Relaxed structures: PN2F5

In PN2F5, every F atom was replaced by Cl or Br. Each began in the structure of PN2F5, and the atoms and the lattice relaxed within its symmetry.

PN2F5 (P1), relaxed in r2SCAN+D3(BJ) (VASP):
8
Lattice="4.5329 -0.6471 -0.2877 0.7544 5.4225 -0.4892 1.4299 0.2272 4.6445" pbc="T T T"
P 0.051 0.006 0.051
F 1.516 -0.152 0.515
F 4.134 -0.442 1.271
N 2.293 2.604 1.375
N 3.156 2.547 2.064
F 1.954 0.031 3.196
F 5.856 3.77 3.802
F 5.462 0.982 4.05

PN2F5 (P1), relaxed in rev-vdW-DF2 (Quantum ESPRESSO):
8
Lattice="4.6951 -0.6742 -0.3462 0.778 5.5851 -0.4967 1.4331 0.2481 4.8081" pbc="T T T"
P 0.033 0.008 0.049
F 1.504 -0.139 0.544
F 4.246 -0.452 1.211
N 2.444 2.677 1.419
N 3.281 2.621 2.138
F 2.743 5.625 2.857
F 6.024 3.912 3.893
F 5.604 0.986 4.127

PN2F5 (P1), relaxed in SCAN+rVV10 (VASP):
8
Lattice="4.4829 -0.6423 -0.2666 0.7416 5.3656 -0.4859 1.4317 0.2195 4.5951" pbc="T T T"
P 0.069 0.004 0.058
F 1.536 -0.157 0.515
F 4.112 -0.441 1.301
N 2.216 2.579 1.338
N 3.073 2.524 2.033
F 1.968 0.023 3.154
F 5.81 3.711 3.785
F 5.432 0.977 4.032

PN2F5 (P1), relaxed in r2SCAN+D4 (VASP):
8
Lattice="4.5372 -0.65 -0.2885 0.7522 5.4268 -0.4905 1.4304 0.2261 4.6498" pbc="T T T"
P 0.05 0.006 0.051
F 1.515 -0.152 0.516
F 4.136 -0.446 1.27
N 2.297 2.606 1.377
N 3.161 2.548 2.066
F 1.954 0.031 3.201
F 5.858 3.769 3.804
F 5.466 0.978 4.055

PN2F5 (P1), relaxed in HSE06+D3 (VASP):
8
Lattice="4.6876 -0.6842 -0.346 0.7603 5.5589 -0.5066 1.427 0.2329 4.7882" pbc="T T T"
P 4.699 -0.674 -0.305
F 1.462 -0.147 0.531
F 4.221 -0.471 1.187
N 2.481 2.648 1.442
N 3.34 2.591 2.13
F 1.931 0.039 3.342
F 5.98 3.881 3.848
F 5.585 0.952 4.115

PN2Cl5 (P1), relaxed in r2SCAN+D3(BJ) (VASP):
8
Lattice="5.9575 -0.6344 -0.5224 1.1607 5.7362 0.4741 1.8635 1.2412 5.9247" pbc="T T T"
P 0.044 0.005 0.035
Cl 6.316 3.367 0.546
Cl 1.904 0.531 0.591
Cl 5.23 0.283 1.337
N 3.39 3.176 2.333
N 4.155 3.234 3.13
Cl 6.794 1.903 4.334
Cl 3.841 6.04 4.685

PN2Cl5 (P1), relaxed in rev-vdW-DF2 (Quantum ESPRESSO):
8
Lattice="5.9701 -0.6604 -0.5534 1.1381 5.7762 0.4548 1.8378 1.2194 6.0264" pbc="T T T"
Cl 6.281 3.359 0.503
P 1.185 5.777 0.482
Cl 1.944 0.517 0.585
Cl 5.257 0.273 1.315
N 3.333 3.206 2.413
N 4.154 3.226 3.152
Cl 6.772 1.876 4.38
Cl 3.789 6.038 4.743

PN2Cl5 (P1), relaxed in SCAN+rVV10 (VASP):
8
Lattice="5.9419 -0.6118 -0.4993 1.177 5.6868 0.486 1.8826 1.2486 5.8732" pbc="T T T"
P 0.046 0.006 0.034
Cl 1.907 0.529 0.581
Cl 6.326 3.344 0.592
Cl 5.222 0.311 1.356
N 3.382 3.162 2.338
N 4.172 3.219 3.109
Cl 6.8 1.933 4.306
Cl 3.866 5.993 4.647

PN2Cl5 (P1), relaxed in r2SCAN+D4 (VASP):
8
Lattice="5.9745 -0.6568 -0.5105 1.1426 5.754 0.444 1.8754 1.2023 5.9653" pbc="T T T"
P 0.04 0.003 0.03
Cl 6.317 3.359 0.525
Cl 1.901 0.524 0.592
Cl 5.239 0.264 1.337
N 3.365 3.201 2.398
N 4.202 3.19 3.122
Cl 6.818 1.833 4.374
Cl 3.837 6.019 4.689

PN2Br5 (P1), relaxed in r2SCAN+D3(BJ) (VASP):
8
Lattice="5.7223 -0.9874 -0.8919 0.8141 6.0327 1.0209 1.5607 1.7845 7.1783" pbc="T T T"
Br 1.983 0.303 0.588
Br 5.628 3.112 0.638
Br 4.512 0.669 1.948
N 3.056 3.554 3.303
N 3.814 3.784 4.076
Br 6.256 2.083 5.134
Br 3.367 6.569 5.812
P 2.597 7.44 7.646

PN2Br5 (P1), relaxed in rev-vdW-DF2 (Quantum ESPRESSO):
8
Lattice="5.6727 -0.8712 -0.95 0.8919 5.8532 1.0447 1.5496 1.7283 7.4917" pbc="T T T"
Br 2.071 0.364 0.588
Br 5.639 3.074 0.653
Br 4.548 0.715 1.972
N 2.968 3.429 3.415
N 3.703 3.728 4.185
Br 6.226 2.197 5.3
Br 3.447 6.266 6.16
P 2.692 7.242 7.99

PN2Br5 (P1), relaxed in SCAN+rVV10 (VASP):
8
Lattice="5.6907 -0.9512 -0.8829 0.831 5.9529 0.9908 1.5577 1.7397 7.1196" pbc="T T T"
Br 1.999 0.318 0.601
Br 5.608 3.105 0.634
Br 4.518 0.635 1.928
N 3.02 3.486 3.245
N 3.786 3.718 4.008
Br 6.228 2.096 5.08
Br 3.378 6.452 5.755
P 2.611 7.345 7.576

PN2Br5 (P1), relaxed in r2SCAN+D4 (VASP):
8
Lattice="5.746 -1.0308 -0.8886 0.7942 6.1399 1.042 1.5667 1.8351 7.1796" pbc="T T T"
Br 1.966 0.274 0.583
Br 5.628 3.132 0.631
Br 4.481 0.699 1.952
N 3.106 3.642 3.356
N 3.869 3.871 4.125
Br 6.268 2.062 5.152
Br 3.353 6.736 5.8
P 2.575 7.565 7.65
